Computed properties of Ba7SrPd2Au6 (Fmm2)

This crystal was derived from Sr4PdAu3 (Pmm2) by replacing 87.5% of the Sr by Ba in an ordered pattern.

How was it computed?
The geometry is from r2SCAN (VASP, 520 eV cutoff) under symmetry constraints. Values from PBEsol (VASP) and the machine-learned potential MACE-MPA-0 follow a separate relaxation.

Computing times, on virtual CPUs of a shared Intel Xeon server
Method | k-points | One run
r2SCAN (VASP) | 6×6×6 | 10 min on 16 CPUs
PBEsol (VASP) | 6×6×6 | 4.8 min on 16 CPUs
MACE-MPA-0 | n/a | under 1 s on 1 CPU
One run is the wall time to compute the 16-atom cell from scratch, at fixed geometry with those k-points, plus any analysis of its bands, orbitals and charges, which differs between methods.

The density of states is a broadened average over interpolated bands, and can be 20% or more from the value at the Fermi level itself.

Where are the atoms?
{"space_group": "Fmm2 (No. 42)", "abc_angstrom": [8.92, 9.669, 24.076], "angles": [90, 90, 90], "sites": [["Ba", "8b", 0.25, 0.25, 0.0008], ["Ba", "8d", 0.251, 0, 0.3596], ["Ba", "8c", 0, 0.2509, 0.2418], ["Ba", "4a", 0, 0, 0.6087], ["Sr", "4a", 0, 0, 0.1106], ["Pd", "8b", 0.25, 0.25, 0.1403], ["Au", "8d", 0.246, 0, 0.2118], ["Au", "8c", 0, 0.2505, 0.3893], ["Au", "4a", 0, 0, 0.9712], ["Au", "4a", 0, 0, 0.4665]]}

What is known of its stability?
At 0 K, MACE-MPA-0 finds no imaginary vibration in a supercell of 64 atoms.

What does the calculation predict?
Property | r2SCAN | PBEsol | MACE-MPA-0
Formation energy (eV/atom) | −0.749 | −0.646 | −0.685
Volume per atom (Å³) | 32.45 | 30.78 | 33.53
Bulk modulus (GPa) | n/a | n/a | 30
Density of states within 0.4 eV of E_F (states/eV per atom) | 0.63 | 0.63 | n/a

It has no band gap in r2SCAN.